Crystal record: BaTa2V2O11 (R-3m)

The starting structure is that of BaNb2V2O11 (R-3m), with Nb replaced by Ta.

Method
VASP relaxed the atoms and the lattice in PBE+U, with PBE PAW potentials (O, V_pv, Ba_sv_GW, Ta_pv), a 520 eV cutoff, Gaussian smearing of 0.05 eV, U = 3.25 eV on V d and 5×5×5 k-points along the computed cell's own vectors. r2SCAN was run once at that geometry, with no U, from the same starting spins. The spins are collinear and spin–orbit coupling is left out, so no moment has an orbital part. An atom's moment is the part within a sphere round it, so the atoms' moments needn't add up to the cell's.

Computing times, on virtual CPUs of a shared Intel Xeon server
Method | k-points | Work | Runs | Total CPU time
PBE+U (VASP) | 5×5×5 | 1 cell of 16 atoms, relaxed | 3 | 39 min
r2SCAN (VASP) | 5×5×5 | 1 cell of 16 atoms, fixed geometry | 1 | 34 min
A total includes any relaxation, mostly from another method's geometry, and further runs for band edges, spin states, other properties or references, whose cells and meshes can differ.

The PBE+U formation energy is against the pure elements, each relaxed by the same method but with no U on V. It includes the fitted corrections of Wang et al. (2021) that the Materials Project uses: −0.687 eV for each O and −1.700 eV for each V. In a test on known compounds, such values lay typically 0.05 eV per atom from measured enthalpies, and over 0.18 in one case of ten. It doesn't show whether the crystal is stable against other compounds.

Results
Net spin moment of the 16-atom cell: PBE+U gives 0.00 μB, r2SCAN gives 0.00 μB
Formation energy: PBE+U gives −3.035 eV/atom
Volume: PBE+U gives 16.28 Å³ per atom

In PBE+U the state given has no atom with a moment of 0.1 μB or more, and a gap at the computed k-points. Its spins started with sizes of 3 μB on V. The crystal was first relaxed from a start with parallel spins, and one other pattern of signs was then tried at that geometry. That ended with much the same moments as the first. An order that wasn't tried may lie lower. The relaxation kept the symmetry of the atoms and their starting spins. Any distortions of under 0.02 Å were then averaged out.

Structure
The crystal is trigonal, R-3m (No. 166, hexagonal axes), with a = 5.626 Å, c = 28.506 Å. These and the sites are of the conventional cell, and the computed one has 16 atoms.

Element | Site | Position | Spin moment in PBE+U (μB) | Spin moment in r2SCAN (μB)
O | 9d | 0, 1/2, 1/2 | 0.00 | 0.00
O | 18h | 0.1601, 0.3202, 0.0834 | 0.00 | 0.00
O | 6c | 0, 0, 0.3399 | 0.00 | 0.00
V | 6c | 0, 0, 0.3987 | 0.00 | 0.00
Ba | 3a | 0, 0, 0 | 0.00 | 0.00
Ta | 6c | 0, 0, 0.1308 | 0.00 | 0.00